Relaxed structures: HfZrSnSe6

In HfZrSnSe6, one Se atom in 24 (site 1 of 6) was replaced by As, Br or Sb. All runs used one cell of 36 atoms, in which the atoms and the lattice relaxed.

As substituting for Se (site 1 of 6) in HfZrSnSe6 (P3m1), 1 in 24, spin-polarized, relaxed in PBE+D3(BJ) (GPAW):
{"group": "P3m1", "cell": {"a": 7.508, "c": 18.192}, "sites": [["As", "1a", 0, 0, 0.239], ["Hf", "1c", "2/3", "1/3", 0.6685], ["Hf", "3d", 0.1667, 0.3334, 0.6684], ["Se", "1a", 0, 0, 0.5819], ["Se", "1a", 0, 0, 0.912], ["Se", "1b", "1/3", "2/3", 0.0864], ["Se", "1b", "1/3", "2/3", 0.4185], ["Se", "1b", "1/3", "2/3", 0.7548], ["Se", "3d", 0.3321, 0.166, 0.0868], ["Se", "3d", 0.3332, 0.1666, 0.7548], ["Se", "3d", 0.3389, 0.1694, 0.4236], ["Se", "3d", 0.5001, 0.0001, 0.5821], ["Se", "3d", 0.5004, 0.0007, 0.2428], ["Se", "3d", 0.5004, 0.0008, 0.9122], ["Sn", "1c", "2/3", "1/3", 0.3319], ["Sn", "3d", 0.1632, 0.3264, 0.3326], ["Zr", "1c", "2/3", "1/3", 0.9998], ["Zr", "3d", 0.1667, 0.3334, 0.9991]]}

Br substituting for Se (site 1 of 6) in HfZrSnSe6 (P3m1), 1 in 24, relaxed in PBE+D3(BJ) (GPAW):
{"group": "P3m1", "cell": {"a": 7.54, "c": 18.253}, "sites": [["Br", "1a", 0, 0, 0.2394], ["Hf", "1c", "2/3", "1/3", 0.6685], ["Hf", "3d", 0.1665, 0.3331, 0.6681], ["Se", "1a", 0, 0, 0.5821], ["Se", "1a", 0, 0, 0.912], ["Se", "1b", "1/3", "2/3", 0.0852], ["Se", "1b", "1/3", "2/3", 0.4285], ["Se", "1b", "1/3", "2/3", 0.7534], ["Se", "3d", 0.0007, 0.5004, 0.9116], ["Se", "3d", 0.0024, 0.5012, 0.2443], ["Se", "3d", 0.3312, 0.1656, 0.4205], ["Se", "3d", 0.333, 0.1665, 0.7538], ["Se", "3d", 0.3347, 0.1673, 0.0849], ["Se", "3d", 0.5004, 0.0008, 0.5822], ["Sn", "1c", "2/3", "1/3", 0.3313], ["Sn", "3d", 0.1735, 0.347, 0.3371], ["Zr", "1c", "2/3", "1/3", 0.9975], ["Zr", "3d", 0.1667, 0.3334, 0.9984]]}

Sb substituting for Se (site 1 of 6) in HfZrSnSe6 (P3m1), 1 in 24, spin-polarized, relaxed in PBE+D3(BJ) (GPAW):
{"group": "P3m1", "cell": {"a": 7.502, "c": 18.401}, "sites": [["Hf", "1c", "2/3", "1/3", 0.6695], ["Hf", "3d", 0.1666, 0.3332, 0.6689], ["Sb", "1a", 0, 0, 0.2284], ["Se", "1a", 0, 0, 0.5829], ["Se", "1a", 0, 0, 0.9111], ["Se", "1b", "1/3", "2/3", 0.0839], ["Se", "1b", "1/3", "2/3", 0.423], ["Se", "1b", "1/3", "2/3", 0.7542], ["Se", "3d", 0.0018, 0.5009, 0.2446], ["Se", "3d", 0.3326, 0.1663, 0.7546], ["Se", "3d", 0.3332, 0.1666, 0.0839], ["Se", "3d", 0.345, 0.1725, 0.4249], ["Se", "3d", 0.5003, 0.0005, 0.9108], ["Se", "3d", 0.5003, 0.0006, 0.5837], ["Sn", "1c", "2/3", "1/3", 0.3303], ["Sn", "3d", 0.1649, 0.3298, 0.3382], ["Zr", "1c", "2/3", "1/3", 0.9969], ["Zr", "3d", 0.1669, 0.3338, 0.997]]}
